Relaxed structures: Ga2SbAs

One point defect at a time was put into Ga2SbAs: Sb-on-As antisite; Sb vacancy. The perfect cell has 32 atoms. Its lattice was held, and the atoms relaxed.

Ga2SbAs (P-4m2), relaxed in PBEsol:
{"group": "P-4m2", "cell": {"a": 4.173, "c": 11.74}, "sites": [["As", "2g", 0, 0.5, 0.8841], ["Ga", "1b", 0.5, 0.5, 0], ["Ga", "1c", 0.5, 0.5, 0.5], ["Ga", "2e", 0, 0, 0.2321], ["Sb", "2g", 0, 0.5, 0.3663]]}

A neutral Sb-on-As antisite in Ga2SbAs (P-4m2), 32-atom cell, relaxed in PBEsol:
32
Lattice="-8.3454 0 0 0 8.3454 0 4.1727 4.1727 -11.7398" pbc="T T T"
Ga 0 8.456 -11.614
Ga 0 12.408 -11.614
Ga -4.173 4.167 -11.523
Ga -4.173 8.352 -11.523
As -4.173 6.259 -10.163
Sb 0 6.259 -10.188
As -4.173 10.432 -10.167
As 0 10.432 -10.155
Ga -2.1 10.432 -8.804
Ga 2.1 10.432 -8.804
Ga -2.172 6.259 -8.733
Ga 2.172 6.259 -8.733
As -2.11 4.152 -7.418
As 2.11 4.152 -7.418
As -2.11 8.366 -7.418
As 2.11 8.366 -7.418
Ga 0 4.155 -6.095
Ga 0 8.364 -6.095
Ga -4.173 4.145 -6.036
Ga -4.173 8.373 -6.036
Sb 0 6.259 -4.568
Sb 0 2.086 -4.497
Sb -4.173 6.259 -4.502
Sb -4.173 2.086 -4.446
Ga -6.292 6.259 -2.982
Ga -2.053 6.259 -2.982
Ga -6.27 2.086 -2.913
Ga -2.075 2.086 -2.913
Sb -6.285 4.2 -1.39
Sb -2.06 4.2 -1.39
Sb -6.285 8.318 -1.39
Sb -2.06 8.318 -1.39

A neutral Sb vacancy in Ga2SbAs (P-4m2), 32-atom cell, relaxed in PBEsol:
{"group": "Imm2", "cell": {"a": 8.345, "b": 8.345, "c": 23.48}, "sites": [["As", "2a", 0, 0, 0.4315], ["As", "2a", 0, 0, 0.9322], ["As", "2b", 0, 0.5, 0.4378], ["As", "2b", 0, 0.5, 0.9305], ["As", "8e", 0.2484, 0.2441, 0.8141], ["Ga", "4c", 0.1768, 0.5, 0.1465], ["Ga", "4c", 0.2431, 0.5, 0.6182], ["Ga", "4c", 0.2447, 0.5, 0.3764], ["Ga", "4c", 0.248, 0, 0.3721], ["Ga", "4d", 0, 0.2358, 0.259], ["Ga", "4d", 0, 0.2366, 0.7533], ["Ga", "4d", 0, 0.2416, 0.4947], ["Ga", "4d", 0, 0.2488, 0.9912], ["Sb", "2a", 0, 0, 0.1838], ["Sb", "2a", 0, 0, 0.6785], ["Sb", "2b", 0, 0.5, 0.6893], ["Sb", "8e", 0.2451, 0.2728, 0.0614]]}
